Relaxed structures: ZnTiO3

Films of ZnTiO3 were cut with (001), (010), (100) or (110) faces. Each has the bulk's composition, and bare surfaces. Indices refer to the conventional cell of the ordered crystal (P-1). The in-plane lattice was held at the bulk's, and all atoms relaxed.

ZnTiO3 (P-1), relaxed in r2SCAN+D3(BJ) (our DFT code):
{"group": "P-1", "cell": {"a": 5.447, "b": 5.475, "c": 5.662, "alpha": 65.61, "beta": 67.19, "gamma": 69.67}, "sites": [["O", "2i", 0.1472, 0.3955, 0.1582], ["O", "2i", 0.2275, 0.9526, 0.0457], ["O", "2i", 0.3571, 0.7921, 0.6109], ["Ti", "2i", 0.0948, 0.7458, 0.919], ["Zn", "2i", 0.4158, 0.0546, 0.2577]]}

ZnTiO3 (P-1), relaxed in LDA (CP2K):
{"group": "P-1", "cell": {"a": 5.384, "b": 5.429, "c": 5.665, "alpha": 65.69, "beta": 67.51, "gamma": 70.09}, "sites": [["O", "2i", 0.1533, 0.3945, 0.1514], ["O", "2i", 0.2279, 0.9531, 0.0441], ["O", "2i", 0.353, 0.7957, 0.6096], ["Ti", "2i", 0.0951, 0.7466, 0.9185], ["Zn", "2i", 0.4167, 0.0519, 0.2572]]}

The (001) surface of ZnTiO3 (P-1), 10.0 Å film, relaxed in HSE06 (our DFT code):
20
Lattice="5.4847 -0.0108 0 -1.8279 5.1641 0 0 0 21.9242" pbc="T T F"
O -0.651 2.374 6.611
Zn 0.504 1.053 7.386
O 3.102 4.593 7.561
Ti -0.918 3.358 7.993
O 0.169 5.014 8.178
O 0.723 2.539 8.837
Ti 1.88 4.046 8.835
O 3.284 2.728 9.183
Zn 2.22 1.204 9.776
O 1.905 4.983 10.318
O 1.623 1.024 11.606
Zn 1.308 4.803 12.148
O 0.245 3.279 12.741
Ti 1.649 1.961 13.09
O 2.805 3.468 13.087
O 3.359 0.993 13.746
Ti 4.447 2.649 13.932
O 0.427 1.414 14.364
Zn 3.024 4.954 14.539
O 4.179 3.633 15.313

The (001) surface of ZnTiO3 (P-1), 10.0 Å film, relaxed in PBEsol (our DFT code):
20
Lattice="5.4787 0 0 -1.8159 5.1297 0 0 0 21.9242" pbc="T T F"
O -0.609 2.361 6.622
Zn 0.526 1.07 7.435
O 3.118 4.592 7.57
Ti -0.902 3.348 8.015
O 0.191 5.021 8.19
O 0.722 2.553 8.899
Ti 1.893 4.06 8.852
O 3.288 2.717 9.195
Zn 2.22 1.218 9.792
O 1.956 5.004 10.343
O 1.581 0.974 11.581
Zn 1.316 4.76 12.132
O 0.248 3.261 12.729
O 2.814 3.425 13.025
Ti 1.644 1.918 13.072
O 3.345 0.957 13.734
Ti 4.438 2.63 13.909
O 0.418 1.386 14.354
Zn 3.01 4.908 14.49
O 4.145 3.617 15.302

The (001) surface of ZnTiO3 (P-1), 10.0 Å film, relaxed in r2SCAN (our DFT code):
20
Lattice="5.4878 -0.0145 0 -1.8326 5.1403 0 0 0 21.9242" pbc="T T F"
O -0.625 2.347 6.63
Zn 0.535 1.055 7.415
O 3.116 4.574 7.561
Ti -0.907 3.343 8.017
O 0.18 5.017 8.192
O 0.731 2.536 8.885
Ti 1.896 4.051 8.853
O 3.296 2.717 9.217
Zn 2.214 1.21 9.794
O 1.942 5.013 10.333
O 1.584 0.963 11.591
Zn 1.312 4.766 12.13
O 0.23 3.258 12.707
O 2.796 3.44 13.039
Ti 1.631 1.924 13.072
O 3.346 0.959 13.732
Ti 4.433 2.633 13.907
O 0.411 1.402 14.363
Zn 2.991 4.92 14.509
O 4.151 3.628 15.295

The (001) surface of ZnTiO3 (P-1), 10.0 Å film, relaxed in r2SCAN+D3(BJ) (our DFT code):
20
Lattice="5.4752 -0.0418 0 -1.854 5.1219 0 0 0 21.9242" pbc="T T F"
O -0.621 2.354 6.655
Zn 0.561 1.077 7.432
O 3.111 4.55 7.57
Ti -0.9 3.353 8.041
O 0.186 5.02 8.205
O 0.733 2.542 8.912
Ti 1.9 4.051 8.876
O 3.297 2.724 9.259
Zn 2.217 1.213 9.814
O 1.947 5.025 10.347
O 1.541 0.9 11.577
Zn 1.271 4.713 12.11
O 0.191 3.202 12.666
Ti 1.588 1.874 13.048
O 2.755 3.384 13.012
O 3.302 0.906 13.719
Ti 4.388 2.573 13.883
O 0.377 1.376 14.354
Zn 2.928 4.849 14.493
O 4.11 3.572 15.269

The (001) surface of ZnTiO3 (P-1), 10.0 Å film, relaxed in LDA (CP2K):
20
Lattice="5.4269 -0.0173 0 -1.815 5.0728 0 0 0 21.9242" pbc="T T F"
O -0.592 2.364 6.669
Zn 0.574 1.102 7.452
O 3.112 4.567 7.606
Ti -0.878 3.342 8.061
O 0.211 5.004 8.22
O 0.729 2.561 8.936
Ti 1.89 4.063 8.881
O 3.266 2.719 9.239
Zn 2.196 1.238 9.827
O 1.96 5.006 10.361
O 1.523 0.887 11.563
Zn 1.288 4.656 12.098
O 0.218 3.175 12.686
Ti 1.594 1.831 13.043
O 2.754 3.333 12.988
O 3.273 0.89 13.704
Ti 4.362 2.552 13.863
O 0.372 1.327 14.318
Zn 2.91 4.792 14.472
O 4.075 3.53 15.255

The (010) surface of ZnTiO3 (P-1), 9.7 Å film, relaxed in HSE06 (our DFT code):
20
Lattice="5.4781 0.0016 0 -2.1554 5.3621 0 0 0 21.7222" pbc="T T F"
O -0.132 0.365 6.735
Zn -0.713 4.875 7.471
O 0.889 3.902 7.565
Ti 2.1 5.31 8.009
O 2.58 1.105 8.248
Zn 0.883 2.198 8.422
O 3.416 3.991 8.741
O 4.841 1.301 9.235
Ti 3.39 2.419 9.624
O 1.637 2.498 10.319
O 3.799 2.729 11.403
Ti 2.046 2.807 12.098
O 0.595 3.925 12.488
O 2.02 1.235 12.981
Zn -0.925 3.027 13.3
O 2.857 4.121 13.475
Ti 1.181 5.278 13.713
O 4.548 1.324 14.157
Zn 0.672 0.349 14.251
O 0.09 4.86 14.987

The (010) surface of ZnTiO3 (P-1), 9.7 Å film, relaxed in PBEsol (our DFT code):
20
Lattice="5.4416 0 0 -2.1426 5.3147 0 0 0 21.7222" pbc="T T F"
O -0.032 0.437 6.759
O 0.945 3.838 7.528
Zn -0.651 4.813 7.47
Ti 2.146 5.26 8.018
O 2.618 1.078 8.251
Zn 0.898 2.138 8.379
O 3.453 3.945 8.733
O 4.858 1.251 9.294
Ti 3.4 2.381 9.644
O 1.622 2.472 10.292
O 3.776 2.706 11.43
Ti 1.999 2.797 12.078
O 0.54 3.926 12.428
O 1.946 1.233 12.989
Zn -0.941 3.04 13.344
O 2.781 4.1 13.471
Ti 1.11 5.233 13.704
O 4.454 1.34 14.194
Zn 0.608 0.365 14.252
O -0.011 4.741 14.963

The (010) surface of ZnTiO3 (P-1), 9.7 Å film, relaxed in r2SCAN (our DFT code):
20
Lattice="5.4572 0.0028 0 -2.1461 5.3103 0 0 0 21.7222" pbc="T T F"
O 0.157 0.489 6.924
O 1.141 3.787 7.522
Zn -0.47 4.741 7.527
Ti 2.316 5.184 8.129
O 2.763 0.992 8.35
Zn 0.983 2.047 8.336
O 3.673 3.861 8.763
O 4.98 1.168 9.428
Ti 3.509 2.309 9.705
O 1.676 2.603 10.201
O 3.741 2.574 11.521
Ti 1.908 2.868 12.018
O 0.436 4.01 12.295
O 1.744 1.317 12.959
Zn -1.024 3.128 13.386
O 2.654 4.186 13.372
Ti 0.954 5.304 13.593
Zn 0.43 0.433 14.196
O 4.276 1.39 14.2
O -0.197 4.686 14.798

The (010) surface of ZnTiO3 (P-1), 9.7 Å film, relaxed in LDA (CP2K):
20
Lattice="5.3877 -0.0161 0 -2.1372 5.2555 0 0 0 21.7222" pbc="T T F"
O 0.212 0.535 7.005
O 1.166 3.739 7.55
Zn -0.44 4.68 7.572
Ti 2.314 5.118 8.197
Zn 0.991 2.005 8.337
O 2.781 0.962 8.393
O 3.654 3.799 8.797
O -0.444 1.129 9.515
Ti 3.491 2.26 9.739
O 1.659 2.565 10.177
O 3.671 2.533 11.545
Ti 1.838 2.838 11.983
O 0.386 3.985 12.207
O 1.676 1.299 12.925
O 2.549 4.136 13.329
Zn -1.049 3.109 13.385
Ti 0.878 5.236 13.525
Zn 0.382 0.434 14.151
O 4.164 1.359 14.172
O -0.27 4.579 14.717

The (100) surface of ZnTiO3 (P-1), 9.9 Å film, relaxed in HSE06 (our DFT code):
20
Lattice="5.7791 -0.0117 0 -2.314 4.9727 0 0 0 22.0765" pbc="T T F"
O 1.398 3.285 6.761
Zn 2.909 4.234 7.03
O -1.197 3.676 7.745
O -0.11 0.955 7.802
Ti 0.393 2.707 8.065
Ti 1.176 0.075 9.128
O 1.735 1.827 9.265
O 0.344 3.938 9.689
O 3.539 4.58 10.404
Zn 2.173 3.228 10.571
Zn -0.638 3.519 11.505
O 3.774 2.155 11.673
O 1.191 2.809 12.387
O -0.201 4.92 12.812
Ti 2.673 1.699 12.948
Ti 1.141 4.04 14.011
O 3.958 0.819 14.275
O 2.732 3.072 14.332
Zn 4.404 2.501 15.047
O 0.137 3.462 15.316

The (100) surface of ZnTiO3 (P-1), 9.9 Å film, relaxed in PBEsol (our DFT code):
20
Lattice="5.7304 0 0 -2.2844 4.9797 0 0 0 22.0765" pbc="T T F"
O 1.32 3.29 6.765
Zn 2.787 4.254 7.129
O -0.167 0.949 7.846
O -1.27 3.661 7.816
Ti 0.333 2.71 8.1
Ti 1.119 0.084 9.178
O 1.691 1.839 9.293
O 0.339 3.967 9.704
O 3.474 4.625 10.488
Zn 2.161 3.235 10.568
Zn -0.626 3.531 11.509
O 3.792 2.141 11.588
O 1.196 2.798 12.373
O -0.156 4.927 12.783
Ti 2.701 1.702 12.898
Ti 1.202 4.056 13.976
O 3.987 0.838 14.23
O 2.805 3.105 14.26
Zn 4.479 2.512 14.948
O 0.215 3.476 15.311

The (100) surface of ZnTiO3 (P-1), 9.9 Å film, relaxed in r2SCAN (our DFT code):
20
Lattice="5.7276 -0.0062 0 -2.2886 4.9878 0 0 0 22.0765" pbc="T T F"
O 1.288 3.302 6.759
Zn 2.762 4.268 7.114
O -1.301 3.673 7.823
O -0.201 0.957 7.859
Ti 0.308 2.721 8.098
Ti 1.109 0.095 9.181
O 1.687 1.851 9.278
O 0.327 3.979 9.706
O 3.475 4.637 10.504
Zn 2.154 3.246 10.559
Zn -0.627 3.526 11.517
O 3.78 2.129 11.573
O 1.2 2.793 12.371
O -0.16 4.921 12.798
Ti 2.707 1.689 12.896
Ti 1.22 4.051 13.979
O 4.017 0.827 14.217
O 2.829 3.099 14.254
Zn 4.493 2.498 14.963
O 0.239 3.47 15.317

The (100) surface of ZnTiO3 (P-1), 9.9 Å film, relaxed in r2SCAN+D3(BJ) (our DFT code):
20
Lattice="5.6619 -0.0036 0 -2.2601 4.9867 0 0 0 22.0765" pbc="T T F"
O 1.175 3.299 6.76
Zn 2.626 4.285 7.155
O -0.289 0.956 7.911
O -1.39 3.661 7.89
Ti 0.228 2.721 8.124
Ti 1.041 0.106 9.216
O 1.63 1.858 9.278
O 0.305 4 9.706
Zn 2.13 3.239 10.548
O 3.411 4.665 10.576
O 3.763 2.104 11.5
Zn -0.617 3.533 11.528
O 1.208 2.772 12.371
O -0.117 4.915 12.798
Ti 2.732 1.68 12.86
Ti 1.285 4.051 13.953
O 4.062 0.83 14.165
O 2.903 3.112 14.187
Zn -1.113 2.487 14.921
O 0.338 3.473 15.316

The (100) surface of ZnTiO3 (P-1), 9.9 Å film, relaxed in LDA (CP2K):
20
Lattice="5.6734 0.0133 0 -2.2503 4.9382 0 0 0 22.0765" pbc="T T F"
O 1.208 3.29 6.816
Zn 2.673 4.235 7.209
O -0.231 0.937 7.931
O -1.358 3.608 7.931
Ti 0.258 2.698 8.16
Ti 1.054 0.102 9.243
O 1.632 1.845 9.32
O 0.318 3.961 9.724
Zn 2.143 3.236 10.558
O 3.43 4.633 10.584
O 3.779 2.1 11.493
Zn -0.607 3.485 11.519
O 1.218 2.76 12.352
Ti 2.732 1.68 12.833
O -0.096 4.875 12.756
Ti 1.277 4.023 13.917
O 4.017 0.845 14.146
O 2.894 3.113 14.146
Zn 4.536 2.498 14.868
O 0.328 3.431 15.26

The (110) surface of ZnTiO3 (P-1), 11.7 Å film, relaxed in HSE06 (our DFT code):
30
Lattice="5.7791 -0.014 0 -0.2672 6.3132 0 0 0 23.5552" pbc="T T F"
O 3.019 5.391 6.304
Ti 4.404 0.418 6.9
O 4.699 2.22 7.021
O -0.164 5.745 6.998
Zn 4.397 4.101 7.137
Zn 1.623 5.562 7.709
O 3.493 0.486 8.478
O 3.991 3.862 9.077
Ti 4.208 2.043 9.283
O 1.353 4.589 9.286
O 5.516 1.519 10.302
Ti 2.584 4.189 10.409
O 2.898 2.198 10.604
O 3.181 5.504 11.536
Zn 1.01 1.963 11.627
Zn 3.881 1.021 11.928
O 1.443 3.793 12.019
O 1.993 0.786 12.951
Ti 2.04 5.107 13.147
O 5.154 1.451 13.253
Ti 0.683 0.94 14.273
O 3.271 4.708 14.269
O 0.634 5.434 14.478
O 1.398 2.497 15.078
Zn 3.001 3.734 15.846
Zn 0.227 5.196 16.419
O 0.193 0.763 16.534
O 4.788 3.552 16.557
Ti 0.488 2.566 16.656
O 1.605 3.906 17.251

The (110) surface of ZnTiO3 (P-1), 11.7 Å film, relaxed in PBEsol (our DFT code):
30
Lattice="5.7304 0 0 -0.2497 6.2982 0 0 0 23.5552" pbc="T T F"
O 2.971 5.329 6.309
Ti 4.329 0.396 6.913
O -0.156 5.704 6.998
O 4.624 2.21 7.062
Zn 4.363 4.089 7.178
Zn 1.612 5.488 7.713
O 3.464 0.43 8.516
O 3.994 3.86 9.112
Ti 4.182 2.019 9.284
O 1.313 4.547 9.284
O 5.488 1.482 10.319
Ti 2.571 4.175 10.411
O 2.855 2.176 10.593
O 3.163 5.51 11.527
Zn 0.997 1.963 11.643
Zn 3.86 1.026 11.912
O 1.444 3.777 12.028
O 2.002 0.813 12.962
Ti 2.036 5.112 13.145
O 5.099 1.506 13.236
Ti 0.675 0.969 14.272
O 3.294 4.74 14.271
O 0.614 5.427 14.443
O 1.393 2.559 15.039
Zn 2.996 3.799 15.842
Zn 0.245 5.198 16.377
O 0.233 0.779 16.493
Ti 0.529 2.593 16.642
O 4.763 3.583 16.557
O 1.636 3.957 17.246

The (110) surface of ZnTiO3 (P-1), 11.7 Å film, relaxed in r2SCAN (our DFT code):
30
Lattice="5.7276 -0.001 0 -0.2507 6.2906 0 0 0 23.5552" pbc="T T F"
O 2.952 5.324 6.294
Ti 4.322 0.391 6.883
O 4.634 2.2 7.02
O -0.166 5.685 6.97
Zn 4.35 4.069 7.132
Zn 1.597 5.489 7.713
O 3.446 0.441 8.486
O 3.96 3.851 9.072
Ti 4.175 2.016 9.269
O 1.289 4.552 9.291
O 5.487 1.483 10.3
Ti 2.559 4.175 10.403
O 2.861 2.175 10.595
O 3.168 5.503 11.52
Zn 1.002 1.953 11.629
Zn 3.853 1.031 11.926
O 1.436 3.772 12.035
O 1.994 0.809 12.961
Ti 2.045 5.099 13.153
O 5.095 1.5 13.255
Ti 0.679 0.968 14.287
O 3.315 4.722 14.264
O 0.644 5.424 14.483
O 1.408 2.543 15.069
Zn 3.006 3.786 15.842
Zn 0.254 5.205 16.423
O 0.221 0.784 16.535
O 4.769 3.589 16.585
Ti 0.533 2.593 16.672
O 1.651 3.95 17.261

The (110) surface of ZnTiO3 (P-1), 11.7 Å film, relaxed in r2SCAN+D3(BJ) (our DFT code):
30
Lattice="5.6618 0.0426 0 -0.2001 6.2355 0 0 0 23.5552" pbc="T T F"
O 2.903 5.283 6.269
Ti 4.233 0.402 6.843
O -0.149 5.594 6.93
O 4.595 2.191 6.982
Zn 4.297 4.042 7.095
Zn 1.587 5.447 7.728
O 3.372 0.457 8.46
O 3.903 3.832 9.037
Ti 4.128 2.005 9.254
O 1.241 4.569 9.329
O 5.437 1.477 10.294
Ti 2.533 4.163 10.401
O 2.827 2.17 10.587
O 3.195 5.465 11.514
Zn 0.984 1.953 11.636
Zn 3.838 1.043 11.92
O 1.426 3.767 12.041
O 1.994 0.825 12.969
Ti 2.088 5.068 13.154
O 5.046 1.562 13.261
O 3.38 4.663 14.226
Ti 0.693 0.99 14.301
O 0.718 5.4 14.518
O 1.449 2.538 15.095
Zn 3.034 3.784 15.827
Zn 0.325 5.19 16.46
O 0.226 0.805 16.573
O 4.77 3.637 16.625
Ti 0.588 2.594 16.712
O 1.718 3.948 17.286

The (110) surface of ZnTiO3 (P-1), 11.7 Å film, relaxed in LDA (CP2K):
30
Lattice="5.6734 0.0243 0 -0.2207 6.2093 0 0 0 23.5552" pbc="T T F"
O 2.895 5.241 6.347
Ti 4.231 0.379 6.931
O -0.175 5.584 7.001
O 4.555 2.167 7.1
Zn 4.284 4.022 7.188
Zn 1.564 5.41 7.758
O 3.403 0.402 8.542
O 3.939 3.809 9.114
Ti 4.137 1.979 9.291
O 1.261 4.504 9.334
O 5.437 1.452 10.324
Ti 2.548 4.131 10.416
O 2.821 2.145 10.593
O 3.153 5.448 11.523
Zn 0.991 1.932 11.63
Zn 3.83 1.035 11.925
O 1.447 3.728 12.032
O 2 0.822 12.963
Ti 2.052 5.046 13.139
O 5.058 1.54 13.231
O 3.34 4.672 14.221
Ti 0.685 0.989 14.264
O 0.662 5.368 14.442
O 1.418 2.565 15.013
Zn 3.037 3.767 15.797
Zn 0.316 5.155 16.367
O 0.267 0.801 16.455
Ti 0.591 2.588 16.625
O 4.776 3.593 16.554
O 1.706 3.936 17.208
